Relaxed structures: TaPd2

In TaPd2, one Pd atom in 18 was replaced by Mn or Sn. All runs used one cell of 27 atoms, in which the atoms and the lattice relaxed.

TaPd2 (Immm), relaxed in r2SCAN+rVV10:
{"group": "Immm", "cell": {"a": 2.862, "b": 3.833, "c": 8.405}, "sites": [["Pd", "4i", 0, 0, 0.3347], ["Ta", "2a", 0, 0, 0]]}

Mn substituting for Pd in TaPd2 (Immm), 1 in 18, spin-polarized, relaxed in r2SCAN:
{"group": "Imm2", "cell": {"a": 8.546, "b": 11.629, "c": 8.445}, "sites": [["Mn", "2b", 0, 0.5, 0.9919], ["Pd", "2b", 0, 0.5, 0.3261], ["Pd", "4c", 0.1668, 0, 0.8333], ["Pd", "4c", 0.1712, 0, 0.5047], ["Pd", "4d", 0, 0.1643, 0.3338], ["Pd", "4d", 0, 0.166, 0.0018], ["Pd", "8e", 0.1635, 0.3373, 0.8332], ["Pd", "8e", 0.1669, 0.3314, 0.5001], ["Ta", "2b", 0, 0.5, 0.6528], ["Ta", "4c", 0.1674, 0, 0.1666], ["Ta", "4d", 0, 0.1658, 0.6693], ["Ta", "8e", 0.1666, 0.3305, 0.1693]]}

Mn substituting for Pd in TaPd2 (Immm), 1 in 18, spin-polarized, relaxed in PBEsol:
{"group": "Imm2", "cell": {"a": 8.474, "b": 11.586, "c": 8.374}, "sites": [["Mn", "2b", 0, 0.5, 0.9946], ["Pd", "2b", 0, 0.5, 0.329], ["Pd", "4c", 0.1662, 0, 0.8327], ["Pd", "4c", 0.1717, 0, 0.5031], ["Pd", "4d", 0, 0.1651, 0.3335], ["Pd", "4d", 0, 0.1663, 0.0016], ["Pd", "8e", 0.1634, 0.3365, 0.8335], ["Pd", "8e", 0.1672, 0.332, 0.5006], ["Ta", "2b", 0, 0.5, 0.6589], ["Ta", "4c", 0.1672, 0, 0.1666], ["Ta", "4d", 0, 0.1664, 0.6679], ["Ta", "8e", 0.1651, 0.3329, 0.1675]]}

Mn substituting for Pd in TaPd2 (Immm), 1 in 18, spin-polarized, relaxed in r2SCAN+rVV10:
{"group": "Imm2", "cell": {"a": 8.51, "b": 11.6, "c": 8.413}, "sites": [["Mn", "2b", 0, 0.5, 0.9923], ["Pd", "2b", 0, 0.5, 0.3266], ["Pd", "4c", 0.1668, 0, 0.8334], ["Pd", "4c", 0.171, 0, 0.5044], ["Pd", "4d", 0, 0.1644, 0.3339], ["Pd", "4d", 0, 0.1661, 0.0017], ["Pd", "8e", 0.1636, 0.3373, 0.8333], ["Pd", "8e", 0.1669, 0.3314, 0.5], ["Ta", "2b", 0, 0.5, 0.653], ["Ta", "4c", 0.1673, 0, 0.1665], ["Ta", "4d", 0, 0.1659, 0.6691], ["Ta", "8e", 0.1666, 0.3307, 0.1692]]}

Sn substituting for Pd in TaPd2 (Immm), 1 in 18, relaxed in r2SCAN:
{"group": "Imm2", "cell": {"a": 8.534, "b": 11.785, "c": 8.454}, "sites": [["Pd", "2b", 0, 0.5, 0.3269], ["Pd", "4c", 0.1673, 0, 0.5063], ["Pd", "4c", 0.1686, 0, 0.8336], ["Pd", "4d", 0, 0.162, 0.3335], ["Pd", "4d", 0, 0.1649, 0.0012], ["Pd", "8e", 0.1659, 0.3357, 0.8314], ["Pd", "8e", 0.1663, 0.3305, 0.4995], ["Sn", "2b", 0, 0.5, 0.9946], ["Ta", "2b", 0, 0.5, 0.6446], ["Ta", "4c", 0.1675, 0, 0.1648], ["Ta", "4d", 0, 0.1635, 0.6686], ["Ta", "8e", 0.171, 0.325, 0.1736]]}

Sn substituting for Pd in TaPd2 (Immm), 1 in 18, relaxed in PBEsol:
{"group": "Imm2", "cell": {"a": 8.473, "b": 11.751, "c": 8.391}, "sites": [["Pd", "2b", 0, 0.5, 0.3267], ["Pd", "4c", 0.1669, 0, 0.5059], ["Pd", "4c", 0.1684, 0, 0.8334], ["Pd", "4d", 0, 0.1625, 0.3337], ["Pd", "4d", 0, 0.1652, 0.0011], ["Pd", "8e", 0.1661, 0.3355, 0.8316], ["Pd", "8e", 0.1663, 0.3308, 0.4997], ["Sn", "2b", 0, 0.5, 0.9943], ["Ta", "2b", 0, 0.5, 0.645], ["Ta", "4c", 0.1671, 0, 0.1652], ["Ta", "4d", 0, 0.1638, 0.6685], ["Ta", "8e", 0.1709, 0.3254, 0.1733]]}

Sn substituting for Pd in TaPd2 (Immm), 1 in 18, relaxed in r2SCAN+rVV10:
{"group": "Imm2", "cell": {"a": 8.499, "b": 11.756, "c": 8.419}, "sites": [["Pd", "2b", 0, 0.5, 0.3269], ["Pd", "4c", 0.1672, 0, 0.506], ["Pd", "4c", 0.1686, 0, 0.8337], ["Pd", "4d", 0, 0.1621, 0.3337], ["Pd", "4d", 0, 0.1649, 0.001], ["Pd", "8e", 0.1659, 0.3356, 0.8316], ["Pd", "8e", 0.1663, 0.3306, 0.4994], ["Sn", "2b", 0, 0.5, 0.9945], ["Ta", "2b", 0, 0.5, 0.6448], ["Ta", "4c", 0.1674, 0, 0.165], ["Ta", "4d", 0, 0.1637, 0.6686], ["Ta", "8e", 0.1709, 0.3252, 0.1734]]}
